Relaxed structures: HfSiC2

Films of HfSiC2 with (11-20) faces were cut to different thicknesses. Each has the bulk's composition, and bare surfaces. Indices refer to the conventional cell of the ordered crystal (P3m1). The in-plane lattice was held at the bulk's, and all atoms relaxed.

HfSiC2 (P3m1), relaxed in LDA (VASP):
{"group": "P3m1", "cell": {"a": 3.335, "c": 5.288}, "sites": [["C", "1a", 0, 0, 0.3508], ["C", "1c", "2/3", "1/3", 0.9075], ["Hf", "1c", "2/3", "1/3", 0.4897], ["Si", "1a", 0, 0, 0.002]]}

The (11-20) surface of HfSiC2 (P3m1), 5.0 Å film, relaxed in LDA (VASP):
12
Lattice="5.2885 0 0 0 5.7763 0 0 0 16.3347" pbc="T T F"
Hf 2.732 0.985 6.368
C 3.415 4.794 6.38
C 0.669 0.84 6.711
Si 5.126 5.01 6.844
Si 0.003 1.865 8.167
C 3.386 1.866 8.167
C 0.455 3.773 8.167
Hf 2.681 3.893 8.167
Si 5.126 5.01 9.491
C 0.669 0.84 9.624
Hf 2.732 0.985 9.966
C 3.415 4.794 9.955

The (11-20) surface of HfSiC2 (P3m1), 6.7 Å film, relaxed in LDA (VASP):
16
Lattice="5.2885 0 0 0 5.7763 0 0 0 18.002" pbc="T T F"
Hf 2.719 0.994 6.348
C 3.434 4.832 6.373
C 0.73 0.787 6.874
Si 5.118 4.997 6.932
C 3.403 1.911 8.075
Hf 2.671 3.899 8.12
Si 5.269 1.897 8.172
C 0.454 3.788 8.184
C 0.454 0.9 9.818
Si 5.269 4.785 9.83
Hf 2.671 1.011 9.882
C 3.403 4.799 9.927
Si 5.118 2.109 11.07
C 0.73 3.675 11.128
C 3.434 1.943 11.629
Hf 2.719 3.882 11.654

The (11-20) surface of HfSiC2 (P3m1), 8.3 Å film, relaxed in LDA (VASP):
20
Lattice="5.2885 0 0 0 5.7763 0 0 0 19.6694" pbc="T T F"
Hf 2.729 0.995 6.331
C 3.488 4.843 6.326
C 0.77 0.776 6.931
Si 5.139 5.002 6.967
C 3.407 1.92 8.048
Hf 2.664 3.9 8.047
Si 5.263 1.89 8.228
C 0.455 3.785 8.25
C 0.418 0.958 9.835
Hf 2.671 0.992 9.835
C 3.351 4.788 9.835
Si 5.223 4.804 9.835
Si 5.263 1.89 11.441
C 0.455 3.785 11.419
C 3.407 1.92 11.622
Hf 2.664 3.9 11.622
C 0.77 0.776 12.738
Si 5.139 5.002 12.703
Hf 2.729 0.995 13.338
C 3.488 4.843 13.343

The (11-20) surface of HfSiC2 (P3m1), 10.0 Å film, relaxed in LDA (VASP):
24
Lattice="5.2885 0 0 0 5.7763 0 0 0 21.3367" pbc="T T F"
Hf 2.746 1.004 6.322
C 3.544 4.876 6.319
Si 5.173 4.992 7.018
C 0.851 0.739 7.064
C 3.46 1.947 7.998
Hf 2.666 3.918 8.02
Si 5.282 1.895 8.287
C 0.469 3.776 8.3
Hf 2.628 0.985 9.729
C 3.304 4.791 9.82
C 0.396 0.939 9.913
Si 5.177 4.797 9.885
C 0.396 3.827 11.424
C 3.304 1.902 11.516
Si 5.177 1.909 11.452
Hf 2.628 3.873 11.607
C 0.469 0.887 13.037
Si 5.282 4.783 13.05
Hf 2.666 1.03 13.317
C 3.46 4.835 13.339
Si 5.173 2.104 14.319
C 0.851 3.627 14.273
C 3.544 1.988 15.018
Hf 2.746 3.892 15.014
